Magnetic moments of LaV12B6 (R-3m)

The starting structure is that of LaFe12B6 (R-3m), with Fe replaced by V.

Method
VASP relaxed the atoms and the lattice in PBE, with PBE PAW potentials (B, V_pv, La), a 520 eV cutoff, Gaussian smearing of 0.1 eV and 5×5×5 k-points along the computed cell's own vectors. The spins are collinear and spin–orbit coupling is left out, so no moment has an orbital part. An atom's moment is the part within a sphere round it, so the atoms' moments needn't add up to the cell's.

Computing times, on virtual CPUs of a shared Intel Xeon server
Method | k-points | Work | Runs | Total CPU time
PBE (VASP) | 5×5×5 | 1 cell of 19 atoms, relaxed | 6 | 4 h
A total includes any relaxation, mostly from another method's geometry, and further runs for band edges, spin states, other properties or references, whose cells and meshes can differ.

A machine-learned potential finds that the relaxed structure, once disturbed, distorts and gains about 47 meV per atom or more. The PBE formation energy is against the pure elements, each relaxed by the same method, and has no fitted corrections. In a test on known compounds, such values lay typically 0.05 eV per atom from measured enthalpies, and over 0.18 in one case of ten. It doesn't show whether the crystal is stable against other compounds.

Structure
The crystal is trigonal, R-3m (No. 166, hexagonal axes), with a = 10.130 Å, c = 7.922 Å. These and the sites are of the conventional cell, and the computed one has 19 atoms.

Element | Site | Position | Spin moment in PBE (μB)
B | 18h | 0.1794, 0.3588, 0.0633 | 0.00
V | 18g | 0, 0.3751, 1/2 | 0.00
V | 18h | 0.0885, 0.1769, 0.3593 | 0.00
La | 3a | 0, 0, 0 | 0.00

Results
Net spin moment of the 19-atom cell: PBE gives 0.00 μB
Formation energy: PBE gives −0.246 eV/atom
Volume: PBE gives 12.35 Å³ per atom

In PBE the state given has no atom with a moment of 0.1 μB or more, and no gap or one of under 0.1 eV. Its spins started with sizes of 2.5 μB on V. The crystal was first relaxed from a start with parallel spins, and two other patterns of signs were then tried at that geometry. Both ended with much the same moments as the first. An order that wasn't tried may lie lower. The relaxation kept the symmetry of the atoms and their starting spins. Any distortions of under 0.02 Å were then averaged out.